YZrGe (I4/mmm)

The starting structure is a calculated one, made by putting other elements into a structure from the Materials Project or the Crystallography Open Database and relaxing it with the learned potential PET-OMat.

Structure relaxed by r2SCAN in our DFT code. Also run on that structure: the hybrid HSE06 (our DFT code). Relaxed separately: PBEsol (our DFT code) and the machine-learned potential MACE-MPA-0.

Computing times, on virtual CPUs of a shared AMD EPYC server
Method | k-points | One run
r2SCAN (our DFT code) | 9×9×9 | 58 s on 1 CPU
r2SCAN (VASP) | 9×9×9 | not given
PBEsol (our DFT code) | 9×9×9 | 33 s on 1 CPU
r2SCAN+SOC (our DFT code) | 9×9×9 | 70 s on 2 CPUs
HSE06 (our DFT code) | 9×9×9 | 35 s on 12 CPUs
HSE12s (our DFT code) | 9×9×9 | 48 s on 12 CPUs
MACE-MPA-0 | n/a | under 1 s on 1 CPU
One run is the wall time to compute the 6-atom cell from scratch, at fixed geometry with those k-points, plus any analysis of its bands, orbitals and charges, which differs between methods.

HSE06 tends to make a metal's bands too wide and its moments too large, so a GGA is often nearer to measurement. The density of states is a broadened average over interpolated bands, and can be 20% or more from the value at the Fermi level itself.

data_YZrGe
_symmetry_space_group_name_H-M 'I4/mmm'
_symmetry_Int_Tables_number 139
_cell_length_a 4.153
_cell_length_b 4.153
_cell_length_c 15.962
_cell_angle_alpha 90
_cell_angle_beta 90
_cell_angle_gamma 90
loop_
_atom_site_label
_atom_site_fract_x
_atom_site_fract_y
_atom_site_fract_z
Ge1 0 0 0.3685
Y1 0 0 0.1765
Zr1 0 0.5 0

Property | r2SCAN | HSE06 | PBEsol | MACE-MPA-0
Formation energy (eV/atom) | −0.800 | n/a | −0.778 | −0.726
Volume per atom (Å³) | 22.94 | n/a | 22.13 | 23.29
Bulk modulus (GPa) | n/a | n/a | 92 | 72
Density of states at E_F (states/eV per atom) | 1.07 | 0.87 | 1.09 | n/a
Shear modulus (GPa) | n/a | n/a | 46 | 45
Highest phonon at Γ (cm⁻¹) | n/a | n/a | 211 | 178

It has no band gap in r2SCAN, and the states at the Fermi level are mainly Zr d and Y d. It has none in HSE06 or HSE12s either.

At 0 K, PBEsol finds no imaginary vibration at the zone centre.